Relaxed structures: RhAsSe

Biaxial strain was applied to RhAsSe in the (111) plane. Positive strain is tensile. The atoms and the rest of the lattice relaxed, so that the only stress is the imposed one.

RhAsSe (P213), -1.5% biaxial strain in the (111) plane, relaxed in r2SCAN:
{"group": "R3", "cell": {"a": 8.315, "c": 10.456}, "sites": [["As", "3a", 0, 0, 0.6328], ["As", "9b", 0.0078, 0.7543, 0.122], ["Rh", "3a", 0, 0, 0.2451], ["Rh", "9b", 0.0029, 0.5062, 0.2517], ["Se", "3a", 0, 0, 0.8659], ["Se", "9b", 0.0881, 0.4125, 0.0451]]}

RhAsSe (P213), -1.5% biaxial strain in the (111) plane, relaxed in PBEsol:
{"group": "R3", "cell": {"a": 8.247, "c": 10.382}, "sites": [["As", "3a", 0, 0, 0.6314], ["As", "9b", 0.0056, 0.7532, 0.1223], ["Rh", "3a", 0, 0, 0.2465], ["Rh", "9b", 0.0021, 0.5045, 0.2512], ["Se", "3a", 0, 0, 0.8669], ["Se", "9b", 0.0872, 0.4134, 0.0448]]}

RhAsSe (P213), -0.75% biaxial strain in the (111) plane, relaxed in r2SCAN:
{"group": "R3", "cell": {"a": 8.378, "c": 10.396}, "sites": [["As", "3a", 0, 0, 0.6323], ["As", "9b", 0.0085, 0.7544, 0.1224], ["Rh", "3a", 0, 0, 0.245], ["Rh", "9b", 0.0031, 0.5064, 0.2517], ["Se", "3a", 0, 0, 0.8665], ["Se", "9b", 0.0883, 0.4119, 0.0447]]}

RhAsSe (P213), -0.75% biaxial strain in the (111) plane, relaxed in PBEsol:
{"group": "R3", "cell": {"a": 8.31, "c": 10.318}, "sites": [["As", "3a", 0, 0, 0.6308], ["As", "9b", 0.0063, 0.7533, 0.1228], ["Rh", "3a", 0, 0, 0.2464], ["Rh", "9b", 0.0022, 0.5047, 0.2512], ["Se", "3a", 0, 0, 0.8677], ["Se", "9b", 0.0875, 0.4128, 0.0443]]}

RhAsSe (P213), +0.75% biaxial strain in the (111) plane, relaxed in r2SCAN:
{"group": "R3", "cell": {"a": 8.505, "c": 10.28}, "sites": [["As", "3a", 0, 0, 0.3686], ["As", "9b", 0.088, 0.6764, 0.5436], ["Rh", "3a", 0, 0, 0.7551], ["Rh", "9b", 0.1633, 0.8263, 0.0817], ["Se", "3a", 0, 0, 0.1322], ["Se", "9b", 0.0111, 0.2557, 0.6228]]}

RhAsSe (P213), +0.75% biaxial strain in the (111) plane, relaxed in PBEsol:
{"group": "R3", "cell": {"a": 8.435, "c": 10.191}, "sites": [["As", "3a", 0, 0, 0.3703], ["As", "9b", 0.0869, 0.6743, 0.5429], ["Rh", "3a", 0, 0, 0.7537], ["Rh", "9b", 0.1642, 0.8283, 0.0821], ["Se", "3a", 0, 0, 0.1308], ["Se", "9b", 0.0095, 0.2549, 0.6233]]}

RhAsSe (P213), +1.5% biaxial strain in the (111) plane, relaxed in r2SCAN:
{"group": "R3", "cell": {"a": 8.568, "c": 10.223}, "sites": [["As", "3a", 0, 0, 0.369], ["As", "9b", 0.0881, 0.677, 0.5432], ["Rh", "3a", 0, 0, 0.7552], ["Rh", "9b", 0.1633, 0.826, 0.0817], ["Se", "3a", 0, 0, 0.1315], ["Se", "9b", 0.0119, 0.2561, 0.6232]]}

RhAsSe (P213), +1.5% biaxial strain in the (111) plane, relaxed in PBEsol:
{"group": "R3", "cell": {"a": 8.498, "c": 10.129}, "sites": [["As", "3a", 0, 0, 0.3709], ["As", "9b", 0.0871, 0.6749, 0.5425], ["Rh", "3a", 0, 0, 0.7538], ["Rh", "9b", 0.1643, 0.828, 0.0821], ["Se", "3a", 0, 0, 0.1301], ["Se", "9b", 0.0102, 0.2554, 0.6238]]}

RhAsSe (P213), +1.5% biaxial strain in the (111) plane, other dimensions held, relaxed in r2SCAN:
{"group": "R3", "cell": {"a": 8.568, "c": 10.339}, "sites": [["As", "3a", 0, 0, 0.3684], ["As", "9b", 0.0881, 0.6767, 0.5436], ["Rh", "3a", 0, 0, 0.7554], ["Rh", "9b", 0.1631, 0.8259, 0.0816], ["Se", "3a", 0, 0, 0.1323], ["Se", "9b", 0.0115, 0.2559, 0.6228]]}

RhAsSe (P213), +1.5% biaxial strain in the (111) plane, other dimensions held, relaxed in PBEsol:
{"group": "R3", "cell": {"a": 8.498, "c": 10.254}, "sites": [["As", "3a", 0, 0, 0.3702], ["As", "9b", 0.0871, 0.6746, 0.543], ["Rh", "3a", 0, 0, 0.754], ["Rh", "9b", 0.1641, 0.8279, 0.082], ["Se", "3a", 0, 0, 0.1309], ["Se", "9b", 0.0098, 0.255, 0.6233]]}
